Magnetic moments of Fe2As2O7 (C2/m)

The starting structure is that of Mg2As2O7 (C2/m), with Mg replaced by Fe.

Method
VASP relaxed the atoms and the lattice in PBE+U, with PBE PAW potentials (O, Fe_pv, As), a 520 eV cutoff, Gaussian smearing of 0.05 eV, U = 5.3 eV on Fe d and 4×4×3 k-points along the computed cell's own vectors. r2SCAN was run once at that geometry, with no U, from the same starting spins. The spins are collinear and spin–orbit coupling is left out, so no moment has an orbital part. An atom's moment is the part within a sphere round it, so the atoms' moments needn't add up to the cell's. In a test, such moments on V to Ni lay typically 0.2 to 0.4 μB from measured ordered moments. In a test, a search of spin orders like the one below ended with antiparallel spins for three in four known antiferromagnets, and with parallel ones for seven in eight ferromagnets.

Computing times, on virtual CPUs of a shared Intel Xeon server
Method | k-points | Work | Runs | Total CPU time
PBE+U (VASP) | 4×4×3 | 1 cell of 22 atoms, relaxed | 8 | 10 h
r2SCAN (VASP) | 4×4×3 | 1 cell of 22 atoms, fixed geometry | 1 | 46 min
A total includes any relaxation, mostly from another method's geometry, and further runs for band edges, spin states, other properties or references, whose cells and meshes can differ.

The PBE+U formation energy is against the pure elements, each relaxed by the same method but with no U on Fe. It includes the fitted corrections of Wang et al. (2021) that the Materials Project uses: −0.687 eV for each O and −2.256 eV for each Fe. In a test on known compounds, such values lay typically 0.05 eV per atom from measured enthalpies, and over 0.18 in one case of ten. It doesn't show whether the crystal is stable against other compounds.

Results
Property | Method and value
Net spin moment of the 22-atom cell | PBE+U gives 0.00 μB, r2SCAN gives 0.00 μB
Formation energy | PBE+U gives −1.690 eV/atom
Volume | PBE+U gives 12.79 Å³ per atom

In PBE+U the state given has antiparallel spins that cancel, and a gap at the computed k-points. Its spins started with sizes of 5 μB on Fe. The cell was doubled to hold this order. The crystal was first relaxed from a start with parallel spins, and two other patterns of signs were then tried at that geometry. The lower lay 8 meV per atom of Fe below the first state, so it was relaxed in its turn and is the one given. The first had parallel spins, with a net moment of 16.00 μB for this cell. So small a difference leaves the true order open. The relaxation kept the symmetry of the atoms and their starting spins. Any distortions of under 0.02 Å were then averaged out.

Structure
The crystal is monoclinic (C2/m). Its 22-atom cell in extended XYZ format, in Å:
22
Lattice="3.3542 -4.4293 0.0527 3.3542 4.4293 0.0527 -2.0677 0 9.4344" pbc="T T T"
O 0.872 -1.435 3.367
O 4.803 -1.435 1.456
O 4.803 1.435 1.456
O 0.872 1.435 3.367
O 0 0 0
O 2.443 0 1.102
O 3.232 0 3.72
O -0.162 -1.435 8.084
O 3.769 -1.435 6.173
O 3.769 1.435 6.173
O -0.162 1.435 8.084
O -1.034 0 4.717
O 1.409 0 5.819
O 2.198 0 8.438
Fe 2.837 -1.69 2.411
Fe 2.837 1.69 2.411
Fe 1.803 -1.69 7.129
Fe 1.803 1.69 7.129
As 0.659 0 4.277
As 5.016 0 0.546
As -0.375 0 8.994
As 3.982 0 5.263

Spin moments in μB, in the same order of atoms:
PBE+U: 0.01 0.01 −0.01 −0.01 0.00 0.00 0.00 −0.01 −0.01 0.01 0.01 0.00 0.00 0.00 3.76 −3.76 −3.76 3.76 0.00 0.00 0.00 0.00
r2SCAN: 0.02 0.02 −0.02 −0.02 0.00 0.00 0.00 −0.02 −0.02 0.02 0.02 0.00 0.00 0.00 3.66 −3.66 −3.66 3.66 0.00 0.00 0.00 0.00